Relaxed structures: ScNi2

In ScNi2, one Ni atom in 16 was replaced by Al or Cu. All runs used one cell of 24 atoms, in which the atoms and the lattice relaxed.

Al substituting for Ni in ScNi2 (Fd-3m), 1 in 16, relaxed in PBEsol (VASP):
{"group": "R-3m", "cell": {"a": 9.75, "c": 11.726}, "sites": [["Al", "3a", 0, 0, 0], ["Ni", "9e", 0, 0.5, 0], ["Ni", "18g", 0, 0.2491, 0.5], ["Ni", "18h", 0.0849, 0.1699, 0.1653], ["Sc", "6c", 0, 0, 0.3759], ["Sc", "18h", 0.0084, 0.5042, 0.3747]]}

Cu substituting for Ni in ScNi2 (Fd-3m), 1 in 16, relaxed in PBEsol (VASP):
{"group": "R-3m", "cell": {"a": 9.67, "c": 11.785}, "sites": [["Cu", "3a", 0, 0, 0], ["Ni", "9e", 0, 0.5, 0], ["Ni", "18g", 0, 0.2501, 0.5], ["Ni", "18h", 0.0838, 0.1675, 0.1671], ["Sc", "6c", 0, 0, 0.3758], ["Sc", "18h", 0.0026, 0.5013, 0.375]]}
